Relaxed structures: CoAl3

Films of CoAl3 with (110) faces were cut to different thicknesses. Each has the bulk's composition, and bare surfaces. The in-plane lattice was held at the bulk's, and all atoms relaxed.

The (110) surface of CoAl3 (P4/mmm), 3.9 Å film, relaxed in PBE (GPAW):
8
Lattice="7.4996 0 0 0 3.8979 0 0 0 14.9475" pbc="T T F"
Al 1.505 0 6.439
Al 5.995 0 6.439
Al 3.75 1.949 6.48
Co 0 1.949 6.572
Co 0 0 8.376
Al 3.75 0 8.467
Al 1.505 1.949 8.509
Al 5.995 1.949 8.509

The (110) surface of CoAl3 (P4/mmm), 5.8 Å film, relaxed in PBE (GPAW):
12
Lattice="7.4996 0 0 0 3.8979 0 0 0 16.895" pbc="T T F"
Al 1.485 0 6.417
Al 6.014 0 6.417
Al 3.75 1.949 6.46
Co 0 1.949 6.592
Co 0 0 8.447
Al 3.75 0 8.447
Al 1.539 1.949 8.447
Al 5.961 1.949 8.447
Co 0 1.949 10.303
Al 3.75 1.949 10.435
Al 1.485 0 10.478
Al 6.014 0 10.478

The (110) surface of CoAl3 (P4/mmm), 7.8 Å film, relaxed in PBE (GPAW):
16
Lattice="7.4996 0 0 0 3.8979 0 0 0 18.8425" pbc="T T F"
Al 1.469 0 6.383
Al 6.031 0 6.383
Al 3.75 1.949 6.386
Co 0 1.949 6.597
Al 3.75 0 8.387
Al 1.548 1.949 8.433
Al 5.951 1.949 8.433
Co 0 0 8.477
Al 1.548 0 10.409
Al 5.951 0 10.409
Co 0 1.949 10.366
Al 3.75 1.949 10.456
Co 0 0 12.246
Al 3.75 0 12.456
Al 1.469 1.949 12.459
Al 6.031 1.949 12.459

The (110) surface of CoAl3 (P4/mmm), 9.7 Å film, relaxed in PBE (GPAW):
20
Lattice="7.4996 0 0 0 3.8979 0 0 0 20.7899" pbc="T T F"
Al 1.443 0 6.377
Al 6.057 0 6.377
Al 3.75 1.949 6.39
Co 0 1.949 6.59
Al 3.75 0 8.383
Al 1.534 1.949 8.422
Al 5.966 1.949 8.422
Co 0 0 8.48
Al 1.534 0 10.395
Al 5.965 0 10.395
Co 0 1.949 10.395
Al 3.75 1.949 10.395
Co 0 0 12.31
Al 3.75 0 12.407
Al 1.534 1.949 12.368
Al 5.966 1.949 12.368
Co 0 1.949 14.2
Al 1.443 0 14.413
Al 6.057 0 14.413
Al 3.75 1.949 14.4
